Relaxed structures: RbTlAu2I4

Films of RbTlAu2I4 with (001) faces were cut to different thicknesses. Each has the bulk's composition, and bare surfaces. Indices refer to the conventional cell of the ordered crystal (I222). On the tetragonal axes of the simpler crystal in which Rb and Tl aren't told apart, (001) is of the type {001}. The in-plane lattice was held at the bulk's, and all atoms relaxed.

RbTlAu2I4 (I222), relaxed in HSE06:
{"group": "I222", "cell": {"a": 8.498, "b": 8.931, "c": 9.19}, "sites": [["Au", "4j", 0, 0.5, 0.1745], ["I", "8k", 0.2186, 0.3018, 0.7974], ["Rb", "2a", 0, 0, 0], ["Tl", "2c", 0, 0, 0.5]]}

The (001) surface of RbTlAu2I4 (I222), 4.3 Å film, relaxed in HSE06:
8
Lattice="8.4981 0 0 0 8.9368 0 0 0 16.7028" pbc="T T F"
I 2.415 1.807 6.617
I 6.083 7.13 6.617
Au 4.249 0 6.82
Tl 0 0 8.351
Rb 4.249 4.468 8.351
Au 4.249 0 9.883
I 6.083 1.807 10.086
I 2.415 7.13 10.086

The (001) surface of RbTlAu2I4 (I222), 4.3 Å film, relaxed in PBEsol:
8
Lattice="8.2184 0 0 0 8.5015 0 0 0 16.7028" pbc="T T F"
I 2.266 1.756 6.581
I 5.952 6.746 6.581
Au 4.109 0 6.91
Tl 0 0 8.351
Rb 4.109 4.251 8.351
Au 4.109 0 9.793
I 5.952 1.756 10.122
I 2.266 6.746 10.122

The (001) surface of RbTlAu2I4 (I222), 4.3 Å film, relaxed in r2SCAN:
8
Lattice="8.4383 0 0 0 8.7652 0 0 0 16.7028" pbc="T T F"
I 2.369 1.786 6.597
I 6.069 6.979 6.597
Au 4.219 0 6.88
Tl 0 0 8.351
Rb 4.219 4.383 8.351
Au 4.219 0 9.823
I 6.069 1.786 10.105
I 2.369 6.979 10.105

The (001) surface of RbTlAu2I4 (I222), 8.7 Å film, relaxed in HSE06:
16
Lattice="8.4981 0 0 0 8.9368 0 0 0 21.0321" pbc="T T F"
I 2.34 1.718 6.447
I 6.158 7.219 6.447
Au 4.249 0 6.657
Rb 4.249 4.468 8.043
Tl 0 0 8.391
Au 4.249 0 9.774
I 6.006 1.881 10.032
I 2.493 7.056 10.032
I 1.756 2.588 11
I 6.742 6.349 11
Au 0 4.468 11.259
Tl 4.249 4.468 12.641
Rb 0 0 12.989
Au 0 4.468 14.375
I 6.589 2.75 14.585
I 1.909 6.186 14.585

The (001) surface of RbTlAu2I4 (I222), 8.7 Å film, relaxed in PBEsol:
16
Lattice="8.2184 0 0 0 8.5015 0 0 0 21.0321" pbc="T T F"
I 2.138 1.597 6.559
I 6.081 6.905 6.559
Au 4.109 0 6.912
Rb 4.109 4.251 8.02
Tl 0 0 8.644
Au 4.109 0 9.8
I 5.827 1.902 10.155
I 2.392 6.599 10.155
I 1.718 2.348 10.877
I 6.501 6.153 10.877
Au 0 4.251 11.232
Tl 4.109 4.251 12.388
Rb 0 0 13.012
Au 0 4.251 14.12
I 6.247 2.654 14.473
I 1.971 5.848 14.473

The (001) surface of RbTlAu2I4 (I222), 8.7 Å film, relaxed in r2SCAN:
16
Lattice="8.4383 0 0 0 8.7652 0 0 0 21.0321" pbc="T T F"
I 2.267 1.66 6.513
I 6.171 7.106 6.513
Au 4.219 0 6.827
Rb 4.219 4.383 8.048
Tl 0 0 8.532
Au 4.219 0 9.783
I 5.965 1.895 10.111
I 2.474 6.87 10.111
I 1.745 2.487 10.921
I 6.693 6.278 10.921
Au 0 4.383 11.249
Tl 4.219 4.383 12.5
Rb 0 0 12.984
Au 0 4.383 14.206
I 6.486 2.723 14.519
I 1.952 6.042 14.519

The (001) surface of RbTlAu2I4 (I222), 13.0 Å film, relaxed in HSE06:
24
Lattice="8.4981 0 0 0 8.9368 0 0 0 25.3615" pbc="T T F"
I 2.412 1.794 6.295
I 6.086 7.143 6.295
Au 4.249 0 6.505
Tl 0 0 8.046
Rb 4.249 4.468 8.094
Au 4.249 0 9.66
I 6.103 1.784 9.907
I 2.395 7.153 9.907
I 1.858 2.697 10.832
I 6.64 6.239 10.832
Au 0 4.468 11.082
Rb 0 0 12.681
Tl 4.249 4.468 12.681
Au 0 4.468 14.279
I 6.64 2.697 14.53
I 1.858 6.239 14.53
I 2.395 1.784 15.454
I 6.103 7.153 15.454
Au 4.249 0 15.701
Tl 0 0 17.316
Rb 4.249 4.468 17.267
Au 4.249 0 18.856
I 6.086 1.794 19.067
I 2.412 7.143 19.067

The (001) surface of RbTlAu2I4 (I222), 13.0 Å film, relaxed in PBEsol:
24
Lattice="8.2184 0 0 0 8.5015 0 0 0 25.3615" pbc="T T F"
I 2.148 1.605 6.582
I 6.071 6.897 6.582
Au 4.109 0 6.957
Rb 4.109 4.251 8.123
Tl 0 0 8.613
Au 4.109 0 9.853
I 5.851 1.88 10.21
I 2.368 6.622 10.21
I 1.828 2.471 10.829
I 6.39 6.031 10.829
Au 0 4.251 11.227
Rb 0 0 12.681
Tl 4.109 4.251 12.681
Au 0 4.251 14.134
I 6.39 2.471 14.533
I 1.828 6.031 14.533
I 2.368 1.88 15.151
I 5.851 6.622 15.151
Au 4.109 0 15.508
Tl 0 0 16.748
Rb 4.109 4.251 17.238
Au 4.109 0 18.405
I 6.071 1.605 18.779
I 2.148 6.897 18.779

The (001) surface of RbTlAu2I4 (I222), 13.0 Å film, relaxed in r2SCAN:
24
Lattice="8.4383 0 0 0 8.7652 0 0 0 25.3615" pbc="T T F"
I 2.291 1.683 6.474
I 6.147 7.082 6.474
Au 4.219 0 6.806
Rb 4.219 4.383 8.11
Tl 0 0 8.414
Au 4.219 0 9.776
I 6.005 1.857 10.103
I 2.434 6.908 10.103
I 1.84 2.592 10.831
I 6.598 6.173 10.831
Au 0 4.383 11.189
Rb 0 0 12.681
Tl 4.219 4.383 12.681
Au 0 4.383 14.172
I 6.598 2.592 14.531
I 1.84 6.173 14.531
I 2.434 1.857 15.259
I 6.005 6.908 15.259
Au 4.219 0 15.586
Tl 0 0 16.948
Rb 4.219 4.383 17.251
Au 4.219 0 18.555
I 6.147 1.683 18.888
I 2.291 7.082 18.888
